Relaxed structures: Ga2TeSe

In a sheet of Ga2TeSe, a fraction x of the Te atoms was replaced by S. Every composition used one cell of 12 atoms with 3 of these sites, and the atoms and the in-plane lattice relaxed.

A sheet of Ga6Te2SSe3, relaxed in PBE (GPAW):
12
Lattice="0 6.7392 0 -5.8363 -3.3696 0 0 0 17.8329" pbc="T T F"
Se -3.891 -2.246 6.403
Se -1.945 1.123 6.472
Se 0 4.493 6.472
Ga -5.815 -3.357 7.596
Ga -3.891 -0.025 7.596
Ga -1.967 3.382 7.596
Ga -5.739 -3.313 10.071
Ga -3.891 -0.112 10.071
Ga -2.043 3.426 10.071
S -3.891 -2.246 11.107
Te -1.945 1.123 11.427
Te 0 4.493 11.427

A sheet of Ga6TeS2Se3, relaxed in PBE (GPAW):
12
Lattice="0 6.5947 0 -5.7112 -3.2974 0 0 0 17.747" pbc="T T F"
Se -3.807 -2.198 6.381
Se -1.904 1.099 6.381
Se 0 4.396 6.442
Ga -3.788 -0.011 7.587
Ga 0 0.022 7.587
Ga -1.923 3.286 7.587
Ga -3.726 -0.047 10.063
Ga 0 0.095 10.063
Ga -1.986 3.25 10.063
S -3.807 -2.198 11.099
S -1.904 1.099 11.099
Te 0 4.396 11.453
